Computed properties of BaCaMn2O6 (P4/mmm)

BaCaMn2O6 was modelled from SrCaTi2O6 (P4/mmm; itself made from SrTiO3 by substitution) by replacing Ti by Hf, then replacing Sr by Ba, then replacing Hf by Mn.

How was it computed?
The geometry is from PBE (420 eV cutoff) under symmetry constraints. Values from the machine-learned potential CHGNet 0.3.0 and r2SCAN follow a separate relaxation.

Computing times, on virtual CPUs of a shared Intel Xeon (Granite Rapids) server
Method | k-points | One run
PBE | 6×6×8 | 54 s on 1 CPU
r2SCAN | 6×6×8 | 92 s on 2 CPUs
HSE06 | 3×3×5 | 3.6 min on 1 CPU
CHGNet 0.3.0 | n/a | under 1 s on 1 CPU
One run is the wall time to compute the 10-atom cell from scratch, at fixed geometry with those k-points, plus any analysis of its bands, orbitals and charges, which differs between methods.

A machine-learned potential finds that this structure, once disturbed, distorts and gains at least 7 meV per atom. PBE often misses the gap of magnetic compounds like this one. The formation energy's elemental references include antiferromagnetic fcc Mn. Bulk BaCaMn2O6 was computed with parallel spins. At its relaxed geometry under PBE, the lower of two antiparallel starts ends about 125 meV per magnetic atom lower, so the moment, gap and stability given are not the ground state's.

Where are the atoms?
The crystal is tetragonal (P4/mmm). Its primitive cell in POSCAR format:
BaCaMn2O6
1.0
5.465 0 0
0 5.465 0
0 0 3.8309
O Ca Mn Ba
6 1 2 1
Direct
0.7607 0.2393 0.5
0.7607 0.7607 0.5
0.5 0 0
0.2393 0.7607 0.5
0.2393 0.2393 0.5
0 0.5 0
0 0 0
0.5 0 0.5
0 0.5 0.5
0.5 0.5 0

What does the calculation predict?
Property | PBE | CHGNet 0.3.0 | r2SCAN
Formation energy (eV/atom) | −2.168 | n/a | −2.494
Spin moment per atom (μB) | 0.60 | n/a | 0.61
Volume per atom (Å³) | 11.44 | 12.01 | 11.17
Bulk modulus (GPa) | n/a | 106 | n/a

It has no band gap in PBE, and the states at the Fermi level are mainly Mn d and O p.

What is known of its stability?
At 0 K, PBE finds it unstable in this magnetic order.